Relaxed structures: LaAu5Ga2Sn

In LaAu5Ga2Sn, one Ga atom in 8 was replaced by Cu or Zn. All runs used one cell of 36 atoms, in which the atoms and the lattice relaxed.

LaAu5Ga2Sn (P4/mmm), relaxed in r2SCAN:
{"group": "P4/mmm", "cell": {"a": 4.544, "c": 8.791}, "sites": [["Au", "1d", 0.5, 0.5, 0.5], ["Au", "4i", 0, 0.5, 0.2798], ["Ga", "2h", 0.5, 0.5, 0.1422], ["La", "1a", 0, 0, 0], ["Sn", "1b", 0, 0, 0.5]]}

LaAu5Ga2Sn (P4/mmm), relaxed in PBEsol:
{"group": "P4/mmm", "cell": {"a": 4.483, "c": 8.772}, "sites": [["Au", "1d", 0.5, 0.5, 0.5], ["Au", "4i", 0, 0.5, 0.2814], ["Ga", "2h", 0.5, 0.5, 0.1408], ["La", "1a", 0, 0, 0], ["Sn", "1b", 0, 0, 0.5]]}

LaAu5Ga2Sn (P4/mmm), relaxed in r2SCAN+SOC:
{"group": "P4/mmm", "cell": {"a": 4.526, "c": 8.789}, "sites": [["Au", "1d", 0.5, 0.5, 0.5], ["Au", "4i", 0, 0.5, 0.2807], ["Ga", "2h", 0.5, 0.5, 0.1423], ["La", "1a", 0, 0, 0], ["Sn", "1b", 0, 0, 0.5]]}

LaAu5Ga2Sn (P4/mmm), relaxed in HSE06:
{"group": "P4/mmm", "cell": {"a": 4.515, "c": 8.888}, "sites": [["Au", "1d", 0.5, 0.5, 0.5], ["Au", "4i", 0, 0.5, 0.2821], ["Ga", "2h", 0.5, 0.5, 0.1408], ["La", "1a", 0, 0, 0], ["Sn", "1b", 0, 0, 0.5]]}

LaAu5Ga2Sn (P4/mmm), relaxed in HSE12s:
{"group": "P4/mmm", "cell": {"a": 4.512, "c": 8.907}, "sites": [["Au", "1d", 0.5, 0.5, 0.5], ["Au", "4i", 0, 0.5, 0.2826], ["Ga", "2h", 0.5, 0.5, 0.1407], ["La", "1a", 0, 0, 0], ["Sn", "1b", 0, 0, 0.5]]}

Cu substituting for Ga in LaAu5Ga2Sn (P4/mmm), 1 in 8, relaxed in r2SCAN:
{"group": "I4mm", "cell": {"a": 9.092, "c": 17.487}, "sites": [["Au", "2a", 0, 0, 0.0005], ["Au", "2a", 0, 0, 0.4935], ["Au", "4b", 0, 0.5, 0.0018], ["Au", "8d", 0, 0.2465, 0.6098], ["Au", "8d", 0, 0.2481, 0.1102], ["Au", "8d", 0, 0.2489, 0.3885], ["Au", "8d", 0, 0.2512, 0.891], ["Cu", "2a", 0, 0, 0.318], ["Ga", "2a", 0, 0, 0.1835], ["Ga", "2a", 0, 0, 0.6809], ["Ga", "2a", 0, 0, 0.8236], ["Ga", "4b", 0, 0.5, 0.1775], ["Ga", "4b", 0, 0.5, 0.3209], ["La", "8c", 0.2479, 0.2479, 0.2506], ["Sn", "8c", 0.249, 0.249, 0.4998]]}

Cu substituting for Ga in LaAu5Ga2Sn (P4/mmm), 1 in 8, relaxed in PBEsol:
{"group": "I4mm", "cell": {"a": 8.947, "c": 17.534}, "sites": [["Au", "2a", 0, 0, 0.0008], ["Au", "2a", 0, 0, 0.4966], ["Au", "4b", 0, 0.5, 0.0003], ["Au", "8d", 0, 0.2465, 0.3893], ["Au", "8d", 0, 0.2481, 0.6093], ["Au", "8d", 0, 0.2497, 0.1093], ["Au", "8d", 0, 0.2504, 0.8915], ["Cu", "2a", 0, 0, 0.3153], ["Ga", "2a", 0, 0, 0.1826], ["Ga", "2a", 0, 0, 0.6809], ["Ga", "2a", 0, 0, 0.8216], ["Ga", "4b", 0, 0.5, 0.1797], ["Ga", "4b", 0, 0.5, 0.3212], ["La", "8c", 0.2473, 0.2473, 0.2508], ["Sn", "8c", 0.2493, 0.2493, 0.4998]]}

Cu substituting for Ga in LaAu5Ga2Sn (P4/mmm), 1 in 8, relaxed in HSE06:
{"group": "I4mm", "cell": {"a": 9.061, "c": 17.612}, "sites": [["Au", "2a", 0, 0, 0.0007], ["Au", "2a", 0, 0, 0.4937], ["Au", "4b", 0, 0.5, 0.0021], ["Au", "8d", 0, 0.2467, 0.6086], ["Au", "8d", 0, 0.2486, 0.109], ["Au", "8d", 0, 0.2503, 0.3904], ["Au", "8d", 0, 0.251, 0.892], ["Cu", "2a", 0, 0, 0.318], ["Ga", "2a", 0, 0, 0.1831], ["Ga", "2a", 0, 0, 0.6807], ["Ga", "2a", 0, 0, 0.8229], ["Ga", "4b", 0, 0.5, 0.1781], ["Ga", "4b", 0, 0.5, 0.3204], ["La", "8c", 0.2487, 0.2487, 0.2503], ["Sn", "8c", 0.2489, 0.2489, 0.4997]]}

Cu substituting for Ga in LaAu5Ga2Sn (P4/mmm), 1 in 8, relaxed in HSE12s:
{"group": "I4mm", "cell": {"a": 9.063, "c": 17.631}, "sites": [["Au", "2a", 0, 0, 0.0006], ["Au", "2a", 0, 0, 0.493], ["Au", "4b", 0, 0.5, 0.0027], ["Au", "8d", 0, 0.2465, 0.6082], ["Au", "8d", 0, 0.2483, 0.1087], ["Au", "8d", 0, 0.2511, 0.8922], ["Au", "8d", 0, 0.2514, 0.3909], ["Cu", "2a", 0, 0, 0.3187], ["Ga", "2a", 0, 0, 0.1833], ["Ga", "2a", 0, 0, 0.6808], ["Ga", "2a", 0, 0, 0.823], ["Ga", "4b", 0, 0.5, 0.1778], ["Ga", "4b", 0, 0.5, 0.32], ["La", "8c", 0.2491, 0.2491, 0.2501], ["Sn", "8c", 0.2487, 0.2487, 0.4997]]}

Zn substituting for Ga in LaAu5Ga2Sn (P4/mmm), 1 in 8, relaxed in r2SCAN:
{"group": "I4mm", "cell": {"a": 9.104, "c": 17.504}, "sites": [["Au", "2a", 0, 0, 0], ["Au", "2a", 0, 0, 0.4952], ["Au", "4b", 0, 0.5, 0.0024], ["Au", "8d", 0, 0.2474, 0.6096], ["Au", "8d", 0, 0.2479, 0.1104], ["Au", "8d", 0, 0.2513, 0.8905], ["Au", "8d", 0, 0.2523, 0.3894], ["Ga", "2a", 0, 0, 0.182], ["Ga", "2a", 0, 0, 0.6802], ["Ga", "2a", 0, 0, 0.823], ["Ga", "4b", 0, 0.5, 0.177], ["Ga", "4b", 0, 0.5, 0.3197], ["La", "8c", 0.2498, 0.2498, 0.25], ["Sn", "8c", 0.2493, 0.2493, 0.4998], ["Zn", "2a", 0, 0, 0.3225]]}

Zn substituting for Ga in LaAu5Ga2Sn (P4/mmm), 1 in 8, relaxed in PBEsol:
{"group": "I4mm", "cell": {"a": 8.972, "c": 17.499}, "sites": [["Au", "2a", 0, 0, 0.4964], ["Au", "2a", 0, 0, 0.9998], ["Au", "4b", 0, 0.5, 0.0018], ["Au", "8d", 0, 0.2477, 0.6089], ["Au", "8d", 0, 0.248, 0.1095], ["Au", "8d", 0, 0.2513, 0.8911], ["Au", "8d", 0, 0.2517, 0.3903], ["Ga", "2a", 0, 0, 0.1828], ["Ga", "2a", 0, 0, 0.6809], ["Ga", "2a", 0, 0, 0.8221], ["Ga", "4b", 0, 0.5, 0.178], ["Ga", "4b", 0, 0.5, 0.319], ["La", "8c", 0.2497, 0.2497, 0.2501], ["Sn", "8c", 0.2495, 0.2495, 0.4998], ["Zn", "2a", 0, 0, 0.3213]]}

Zn substituting for Ga in LaAu5Ga2Sn (P4/mmm), 1 in 8, relaxed in r2SCAN+SOC:
{"group": "I4mm", "cell": {"a": 9.063, "c": 17.523}, "sites": [["Au", "2a", 0, 0, 0.4953], ["Au", "2a", 0, 0, 0.9999], ["Au", "4b", 0, 0.5, 0.0023], ["Au", "8d", 0, 0.2473, 0.6092], ["Au", "8d", 0, 0.2479, 0.1099], ["Au", "8d", 0, 0.2513, 0.8909], ["Au", "8d", 0, 0.2522, 0.39], ["Ga", "2a", 0, 0, 0.182], ["Ga", "2a", 0, 0, 0.6803], ["Ga", "2a", 0, 0, 0.823], ["Ga", "4b", 0, 0.5, 0.177], ["Ga", "4b", 0, 0.5, 0.3197], ["La", "8c", 0.2497, 0.2497, 0.2501], ["Sn", "8c", 0.2493, 0.2493, 0.4998], ["Zn", "2a", 0, 0, 0.3224]]}

Zn substituting for Ga in LaAu5Ga2Sn (P4/mmm), 1 in 8, relaxed in HSE06:
{"group": "I4mm", "cell": {"a": 9.054, "c": 17.688}, "sites": [["Au", "2a", 0, 0, 0], ["Au", "2a", 0, 0, 0.4957], ["Au", "4b", 0, 0.5, 0.0023], ["Au", "8d", 0, 0.2477, 0.6084], ["Au", "8d", 0, 0.2482, 0.1092], ["Au", "8d", 0, 0.2509, 0.8914], ["Au", "8d", 0, 0.2529, 0.3911], ["Ga", "2a", 0, 0, 0.1822], ["Ga", "2a", 0, 0, 0.6802], ["Ga", "2a", 0, 0, 0.8219], ["Ga", "4b", 0, 0.5, 0.1778], ["Ga", "4b", 0, 0.5, 0.3192], ["La", "8c", 0.2499, 0.2499, 0.7499], ["Sn", "8c", 0.2495, 0.2495, 0.4998], ["Zn", "2a", 0, 0, 0.3222]]}

Zn substituting for Ga in LaAu5Ga2Sn (P4/mmm), 1 in 8, relaxed in HSE12s:
{"group": "I4mm", "cell": {"a": 9.052, "c": 17.72}, "sites": [["Au", "2a", 0, 0, 0], ["Au", "2a", 0, 0, 0.4955], ["Au", "4b", 0, 0.5, 0.0024], ["Au", "8d", 0, 0.2477, 0.6081], ["Au", "8d", 0, 0.2482, 0.1089], ["Au", "8d", 0, 0.2509, 0.8916], ["Au", "8d", 0, 0.2534, 0.3916], ["Ga", "2a", 0, 0, 0.1822], ["Ga", "2a", 0, 0, 0.6802], ["Ga", "2a", 0, 0, 0.8218], ["Ga", "4b", 0, 0.5, 0.1778], ["Ga", "4b", 0, 0.5, 0.3191], ["La", "8c", 0.2497, 0.2497, 0.7498], ["Sn", "8c", 0.2495, 0.2495, 0.4998], ["Zn", "2a", 0, 0, 0.3226]]}
